Relaxed structures: YNbN2

One point defect at a time was put into YNbN2: N vacancy (next to 2 Nb); N vacancy (next to 3 Nb and 3 Y); Nb vacancy. The perfect cell has 32 atoms. Its lattice was held, and the atoms relaxed.

YNbN2 (Pnma), relaxed in PBEsol:
{"group": "Pnma", "cell": {"a": 5.618, "b": 3.234, "c": 10.829}, "sites": [["N", "4c", 0.1589, 0.25, 0.7548], ["N", "4c", 0.2461, 0.25, 0.4936], ["Nb", "4c", 0.0858, 0.75, 0.3914], ["Y", "4c", 0.0881, 0.25, 0.1382]]}

A neutral N vacancy (next to 2 Nb) in YNbN2 (Pnma), 32-atom cell, relaxed in r2SCAN:
31
Lattice="0 -6.4975 0 5.6592 -3.2487 0 0 3.2487 10.9575" pbc="T T T"
N 4.212 -5.685 0.001
N 1.439 -4.064 0.063
N 1.439 -0.809 0.063
Nb 2.288 -5.685 1.124
Nb 2.346 -2.437 1.219
Y 5.165 -7.32 1.503
Y 5.165 -4.051 1.503
N 0.985 -5.685 2.672
N 0.865 -2.437 2.693
N 3.751 -2.437 2.805
Y 2.334 -4.047 3.987
Y 2.334 -0.826 3.987
Nb 5.166 -2.437 4.285
Nb 5.28 -5.685 4.42
N 4.254 -7.335 5.396
N 4.254 -4.035 5.396
N 1.401 0.812 5.547
N 1.472 -2.437 5.56
Nb 0.46 -4.057 6.619
Nb 0.46 -0.816 6.619
Y 3.307 -5.685 6.999
Y 3.31 -2.437 7.008
N 1.917 -4.063 8.167
N 1.917 -0.81 8.167
N 4.746 -4.065 8.279
N 4.746 -0.808 8.279
Y 0.489 -2.437 9.395
Y 0.488 0.812 9.417
Nb 3.297 -4.075 9.751
Nb 3.297 -0.798 9.751
N 4.231 -5.685 10.893

A neutral N vacancy (next to 2 Nb) in YNbN2 (Pnma), 32-atom cell, relaxed in PBEsol:
31
Lattice="0 -6.4681 0 5.6177 -3.234 0 0 3.234 10.8286" pbc="T T T"
N 1.425 -4.047 0.067
N 1.425 -0.804 0.067
Nb 2.275 -5.66 1.102
Nb 2.33 -2.426 1.18
Y 5.141 -7.292 1.482
Y 5.141 -4.027 1.482
N 0.975 -5.66 2.658
N 0.843 -2.426 2.669
N 3.715 -2.426 2.752
Y 2.314 -4.024 3.939
Y 2.314 -0.827 3.939
Nb 5.132 -2.426 4.243
Nb 5.225 -5.66 4.352
N 4.23 -7.296 5.321
N 4.23 -4.023 5.321
N 1.439 -2.426 5.499
N 1.389 0.809 5.486
Nb 0.465 -4.044 6.549
Nb 0.465 -0.807 6.549
Y 3.285 -5.66 6.918
Y 3.286 -2.426 6.927
N 1.908 -4.047 8.08
N 1.908 -0.804 8.08
N 4.716 -4.045 8.168
N 4.716 -0.806 8.168
Y 0.48 -2.426 9.291
Y 0.477 0.809 9.315
Nb 3.277 -4.052 9.658
Nb 3.277 -0.799 9.658
N 4.199 -5.66 10.751
N 4.182 -2.426 10.826

A neutral N vacancy (next to 3 Nb and 3 Y) in YNbN2 (Pnma), 32-atom cell, relaxed in r2SCAN:
31
Lattice="0 -6.4975 0 5.6592 -3.2487 0 0 3.2487 10.9575" pbc="T T T"
N 1.396 -4.083 0.058
N 1.396 -0.79 0.058
Nb 2.401 -2.437 1.148
Nb 2.359 -5.685 1.209
Y 5.21 -7.275 1.581
Y 5.21 -4.095 1.581
N 0.924 -5.685 2.678
N 0.922 -2.437 2.668
N 3.77 -2.437 2.735
N 3.742 -5.685 2.803
Y 2.342 -4.058 3.952
Y 2.342 -0.815 3.952
Nb 5.194 -5.685 4.306
Nb 5.19 -2.437 4.293
N 4.248 -7.306 5.426
N 4.248 -4.064 5.426
N 1.397 -2.437 5.55
N 1.386 0.812 5.547
Nb 0.462 -4.061 6.657
Nb 0.462 -0.812 6.657
Y 3.317 -5.685 7.005
Y 3.307 -2.437 6.992
N 1.9 -4.063 8.152
N 1.9 -0.81 8.152
N 4.739 -4.073 8.312
N 4.739 -0.8 8.312
Y 0.545 -2.437 9.422
Y 0.502 0.812 9.451
Nb 3.281 -3.983 9.735
Nb 3.281 -0.89 9.735
N 4.214 -2.437 10.879

A neutral N vacancy (next to 3 Nb and 3 Y) in YNbN2 (Pnma), 32-atom cell, relaxed in PBEsol:
31
Lattice="0 -6.4681 0 5.6177 -3.234 0 0 3.234 10.8286" pbc="T T T"
N 1.397 -4.059 0.067
N 1.397 -0.792 0.067
Nb 2.362 -2.426 1.143
Nb 2.34 -5.66 1.179
Y 5.172 -7.244 1.559
Y 5.172 -4.076 1.559
N 0.908 -2.426 2.642
N 0.908 -5.66 2.659
N 3.735 -2.426 2.69
N 3.709 -5.66 2.761
Y 2.328 -4.042 3.908
Y 2.328 -0.809 3.908
Nb 5.147 -5.66 4.27
Nb 5.146 -2.426 4.255
N 4.22 -7.273 5.35
N 4.22 -4.046 5.35
N 1.382 -2.426 5.488
N 1.376 0.809 5.488
Nb 0.462 -4.043 6.568
Nb 0.462 -0.808 6.568
Y 3.286 -5.66 6.923
Y 3.278 -2.426 6.907
N 1.893 -4.043 8.072
N 1.893 -0.809 8.072
N 4.712 -4.058 8.197
N 4.712 -0.793 8.197
Y 0.541 -2.426 9.311
Y 0.493 0.809 9.342
Nb 3.262 -3.976 9.625
Nb 3.262 -0.875 9.625
N 4.188 -2.426 10.752

A neutral Nb vacancy in YNbN2 (Pnma), 32-atom cell, relaxed in r2SCAN:
31
Lattice="0 -6.4975 0 5.6592 -3.2487 0 0 3.2487 10.9575" pbc="T T T"
N 1.437 -4.027 0.067
N 1.437 -0.847 0.067
Nb 2.286 -2.437 1.145
Nb 2.312 -5.685 1.17
Y 5.11 -7.277 1.605
Y 5.11 -4.094 1.605
N 0.995 -2.437 2.54
N 3.605 -5.685 2.624
N 0.839 -5.685 2.676
N 3.742 -2.437 2.86
Y 2.322 -4.06 3.975
Y 2.322 -0.814 3.975
Nb 5.086 -2.437 4.398
N 4.334 -3.932 5.46
N 4.334 -0.941 5.46
N 1.369 0.812 5.487
N 1.483 -2.437 5.586
Nb 0.49 -3.958 6.655
Nb 0.49 -0.915 6.655
Y 3.348 -5.685 6.947
Y 3.344 -2.437 7.095
N 1.926 -4.071 8.149
N 1.926 -0.802 8.149
N 4.76 -4.086 8.292
N 4.76 -0.787 8.292
Y 0.523 -2.437 9.425
Y 0.505 0.812 9.378
Nb 3.343 -4.073 9.785
Nb 3.343 -0.8 9.785
N 4.217 -2.437 10.832
N 4.273 -5.685 10.896

A neutral Nb vacancy in YNbN2 (Pnma), 32-atom cell, relaxed in PBEsol:
31
Lattice="0 -6.4681 0 5.6177 -3.234 0 0 3.234 10.8286" pbc="T T T"
N 1.426 -4.009 0.069
N 1.426 -0.842 0.069
Nb 2.292 -5.66 1.149
Nb 2.28 -2.426 1.136
Y 5.085 -7.238 1.589
Y 5.085 -4.081 1.589
N 0.982 -2.426 2.54
N 3.592 -5.66 2.605
N 0.837 -5.66 2.656
N 3.709 -2.426 2.802
Y 2.312 -4.043 3.924
Y 2.312 -0.808 3.924
Nb 5.052 -2.426 4.331
N 4.295 -3.925 5.393
N 4.295 -0.926 5.393
N 1.35 0.809 5.443
N 1.449 -2.426 5.529
Nb 0.489 -3.962 6.559
Nb 0.489 -0.889 6.559
Y 3.319 -5.66 6.866
Y 3.313 -2.426 7.005
N 1.917 -4.054 8.062
N 1.917 -0.797 8.062
N 4.733 -4.069 8.181
N 4.733 -0.782 8.181
Y 0.515 -2.426 9.314
Y 0.499 0.809 9.276
Nb 3.319 -4.057 9.673
Nb 3.319 -0.795 9.673
N 4.179 -2.426 10.705
N 4.228 -5.66 10.763
